Crystal record: In6Sb2SeS3 (Amm2)

This crystal was derived from In3SbSe2 (I4/mmm) by replacing 75% of the Se by S in an ordered pattern.

How was it computed?
Our DFT code relaxed the cell in r2SCAN, with our DFT code's soft PAW datasets, plane waves to 500 eV, Gaussian smearing of 0.1 eV. A copy was also relaxed with PBEsol (our DFT code) and the machine-learned potential PET-OMAD-S.

Computing times, on virtual CPUs of a shared Intel Xeon server
Method | k-points | One run
r2SCAN (our DFT code) | 5×5×5 | 4.4 min on 1 CPU
PBEsol (our DFT code) | 5×5×5 | 2.5 min on 1 CPU
TM (VASP) | 5×5×5 | not given
PET-OMAD-S | n/a | under 1 s on 1 CPU
One run is the wall time to compute the 12-atom cell from scratch, at fixed geometry with those k-points, plus any analysis of its bands, orbitals and charges, which differs between methods.

A machine-learned potential finds that this structure, once disturbed, distorts and gains at least 8 meV per atom. The formation energy's elemental references include the S8 molecule. The density of states is a broadened average over interpolated bands, and can be 20% or more from the value at the Fermi level itself. The k-mesh alone can make changes of about 3% in the density of states, so its trend here is hardly resolved.

What does the calculation predict?
Method | Formation energy (eV/atom) | Volume per atom (Å³) | Density of states within 0.4 eV of E_F (states/eV per atom)
r2SCAN | −0.431 | 24.99 | 0.29
PBEsol | −0.325 | 24.30 | 0.31
PET-OMAD-S | −0.328 | 24.26 | n/a

It has no band gap in r2SCAN.

What is known of its stability?
At 0 K, r2SCAN finds it unstable, with imaginary vibration at the zone centre (down to 55i cm⁻¹).

Where are the atoms?
The crystal is orthorhombic (Amm2). Its primitive cell in fractional coordinates:
a, b, c = 5.909, 5.911, 9.078 Å; α, β, γ = 109°, 90°, 90°
S 0 0.1728 0.3456
S 0.5 0.6722 0.3443
S 0 0.8239 0.6479
Se 0.5 0.3286 0.6571
In 0 0 0.0001
In 0.5 0.5089 0.0179
In 0 0.3262 0.6524
In 0.5 0.8263 0.6526
In 0.5 0.1694 0.3388
In 0 0.6725 0.345
Sb 0 0.5002 0.0003
Sb 0.5 0.9989 0.9979